Relaxed structures: MgZnO2

In MgZnO2, one Mg atom in 9 (site 1 of 3) was replaced by Cu, Y or Sb. All runs used one cell of 36 atoms, in which the atoms and the lattice relaxed.

MgZnO2 (P3m1), relaxed in LDA (VASP):
{"group": "P3m1", "cell": {"a": 3.227, "c": 15.259}, "sites": [["Mg", "1a", 0, 0, 0.1688], ["Mg", "1a", 0, 0, 0.5017], ["Mg", "1b", "1/3", "2/3", 0.3354], ["O", "1a", 0, 0, 0.0399], ["O", "1a", 0, 0, 0.3732], ["O", "1a", 0, 0, 0.7044], ["O", "1b", "1/3", "2/3", 0.207], ["O", "1b", "1/3", "2/3", 0.5373], ["O", "1b", "1/3", "2/3", 0.8717], ["Zn", "1a", 0, 0, 0.8334], ["Zn", "1b", "1/3", "2/3", 0.0006], ["Zn", "1b", "1/3", "2/3", 0.6658]]}

Cu substituting for Mg (site 1 of 3) in MgZnO2 (P3m1), 1 in 9, spin-polarized, relaxed in LDA (VASP):
{"group": "P31m", "cell": {"a": 5.583, "c": 15.265}, "sites": [["Cu", "1a", 0, 0, 0.5017], ["Mg", "1a", 0, 0, 0.8312], ["Mg", "2b", "1/3", "2/3", 0.4988], ["Mg", "2b", "1/3", "2/3", 0.8306], ["Mg", "3c", 0, 0.665, 0.664], ["O", "1a", 0, 0, 0.2936], ["O", "1a", 0, 0, 0.6286], ["O", "1a", 0, 0, 0.96], ["O", "2b", "1/3", "2/3", 0.2964], ["O", "2b", "1/3", "2/3", 0.6269], ["O", "2b", "1/3", "2/3", 0.9594], ["O", "3c", 0, 0.6656, 0.1279], ["O", "3c", 0, 0.666, 0.4626], ["O", "3c", 0, 0.6671, 0.7924], ["Zn", "1a", 0, 0, 0.1652], ["Zn", "2b", "1/3", "2/3", 0.1674], ["Zn", "3c", 0, 0.666, 0.9992], ["Zn", "3c", 0, 0.67, 0.3348]]}

Y substituting for Mg (site 1 of 3) in MgZnO2 (P3m1), 1 in 9, relaxed in LDA (VASP):
{"group": "P31m", "cell": {"a": 5.687, "c": 15.202}, "sites": [["Mg", "1a", 0, 0, 0.8348], ["Mg", "2b", "1/3", "2/3", 0.5023], ["Mg", "2b", "1/3", "2/3", 0.834], ["Mg", "3c", 0, 0.667, 0.6676], ["O", "1a", 0, 0, 0.3147], ["O", "1a", 0, 0, 0.6222], ["O", "1a", 0, 0, 0.9632], ["O", "2b", "1/3", "2/3", 0.2915], ["O", "2b", "1/3", "2/3", 0.6301], ["O", "2b", "1/3", "2/3", 0.9637], ["O", "3c", 0, 0.6304, 0.4602], ["O", "3c", 0, 0.6682, 0.7955], ["O", "3c", 0, 0.6719, 0.1316], ["Y", "1a", 0, 0, 0.4767], ["Zn", "1a", 0, 0, 0.1689], ["Zn", "2b", "1/3", "2/3", 0.1597], ["Zn", "3c", 0, 0.6503, 0.3245], ["Zn", "3c", 0, 0.6685, 0.0003]]}

Sb substituting for Mg (site 1 of 3) in MgZnO2 (P3m1), 1 in 9, spin-polarized, relaxed in LDA (VASP):
{"group": "P31m", "cell": {"a": 5.654, "c": 15.444}, "sites": [["Mg", "1a", 0, 0, 0.8342], ["Mg", "2b", "1/3", "2/3", 0.5012], ["Mg", "2b", "1/3", "2/3", 0.8367], ["Mg", "3c", 0, 0.6602, 0.6703], ["O", "1a", 0, 0, 0.3008], ["O", "1a", 0, 0, 0.6343], ["O", "1a", 0, 0, 0.9607], ["O", "2b", "1/3", "2/3", 0.2904], ["O", "2b", "1/3", "2/3", 0.6284], ["O", "2b", "1/3", "2/3", 0.9631], ["O", "3c", 0, 0.6261, 0.4562], ["O", "3c", 0, 0.6648, 0.7958], ["O", "3c", 0, 0.6701, 0.129], ["Sb", "1a", 0, 0, 0.4902], ["Zn", "1a", 0, 0, 0.1677], ["Zn", "2b", "1/3", "2/3", 0.1613], ["Zn", "3c", 0, 0.6572, 0.3247], ["Zn", "3c", 0, 0.669, 0.0012]]}
